Relaxed structures: GeCrTe3

In a sheet of GeCrTe3, one Cr atom in 6 was replaced by Al or Ga. All runs used one cell of 30 atoms, in which the atoms and the in-plane lattice relaxed.

Al substituting for Cr in a sheet of GeCrTe3, 1 in 6, spin-polarized, relaxed in PBEsol (VASP):
30
Lattice="0 11.7955 0 -10.2152 -5.8977 0 0 0 16.4001" pbc="T T F"
Te -8.995 -3.69 6.462
Te -5.508 -2.16 6.462
Te -9.366 0.002 6.509
Te -2.563 -0.011 6.505
Te -5.538 2.225 6.505
Te -8.939 3.683 6.509
Te -2.114 3.684 6.505
Te -5.927 5.851 6.462
Te -2.126 8.11 6.509
Ge -6.81 0.012 7.005
Ge -0.011 -0.006 7.005
Ge -3.394 5.892 7.005
Al -6.81 -3.932 8.2
Cr -10.213 -1.967 8.2
Cr -3.407 -1.967 8.2
Cr -3.405 1.966 8.193
Cr -6.81 3.934 8.2
Cr 0 7.864 8.208
Ge -6.81 0.012 9.396
Ge -0.011 -0.006 9.396
Ge -3.394 5.892 9.396
Te -8.112 -2.16 9.938
Te -4.254 0.002 9.891
Te -8.082 2.225 9.895
Te -1.279 2.212 9.891
Te -4.681 3.683 9.891
Te -7.693 5.851 9.938
Te -0.842 5.886 9.895
Te -4.625 8.105 9.938
Te -1.291 9.582 9.895

Ga substituting for Cr in a sheet of GeCrTe3, 1 in 6, spin-polarized, relaxed in PBEsol (VASP):
30
Lattice="0 11.8051 0 -10.2235 -5.9025 0 0 0 16.4001" pbc="T T F"
Te -9.027 -3.683 6.455
Te -5.492 -2.146 6.455
Te -9.371 0.002 6.509
Te -2.566 -0.012 6.508
Te -5.543 2.228 6.508
Te -8.947 3.689 6.509
Te -2.114 3.687 6.508
Te -5.928 5.829 6.455
Te -2.129 8.114 6.509
Ge -6.812 0.009 7.003
Ge -0.01 -0.001 7.003
Ge -3.402 5.895 7.003
Ga -6.816 -3.935 8.2
Cr -3.404 -1.965 8.2
Cr -3.408 1.968 8.195
Cr -6.816 3.931 8.2
Cr -0.004 3.937 8.2
Cr 0 7.87 8.205
Ge -6.82 0.009 9.397
Ge -3.398 5.901 9.397
Ge -0.006 11.797 9.397
Te -8.139 -2.146 9.945
Te -4.261 0.002 9.892
Te -8.088 2.228 9.892
Te -1.279 2.212 9.892
Te -4.684 3.689 9.892
Te -7.703 5.829 9.945
Te -0.842 5.89 9.892
Te -4.605 8.122 9.945
Te -1.293 9.589 9.892
